Trigonal Hf2SSe2Te from first principles

Hf2SSe2Te was modelled from Mo2SSe2Te (P3m1; itself made from MoTe2 by substitution) by replacing Mo by Hf.

Method
Structure relaxed by rev-vdW-DF2 in the program VASP. Also run on that structure: rSCAN (VASP).

Computing times, on virtual CPUs of a shared server
Method | k-points | One run
rev-vdW-DF2 (VASP) | 14×14×3 | 3.1 min on 1 CPU
rSCAN (VASP) | 14×14×3 | 10 min on 1 CPU
One run is the wall time to compute the 6-atom cell from scratch, at fixed geometry with those k-points, plus any analysis of its bands, orbitals and charges, which differs between methods.

The density of states is a broadened average over interpolated bands, and can be 20% or more from the value at the Fermi level itself. The formation energy's elemental references include the S8 molecule.

Properties
Property | Method and value
Formation energy (eV/atom) | rev-vdW-DF2 gives −1.123
Volume per atom (Å³) | rev-vdW-DF2 gives 25.25
Density of states at E_F (states/eV per atom) | rev-vdW-DF2 gives 0.35, rSCAN gives 0.28

It has no band gap in rev-vdW-DF2, and the states at the Fermi level are mainly Hf d and Te p.

Structure
data_Hf2SSe2Te
_symmetry_space_group_name_H-M 'P3m1'
_symmetry_Int_Tables_number 156
_cell_length_a 3.646
_cell_length_b 3.646
_cell_length_c 13.158
_cell_angle_alpha 90
_cell_angle_beta 90
_cell_angle_gamma 120
loop_
_atom_site_label
_atom_site_fract_x
_atom_site_fract_y
_atom_site_fract_z
S1 0.3333 0.6667 0.6221
Se1 0 0 0.3913
Se2 0.3333 0.6667 0.866
Hf1 0 0 0.735
Hf2 0.3333 0.6667 0.2693
Te1 0 0 0.1164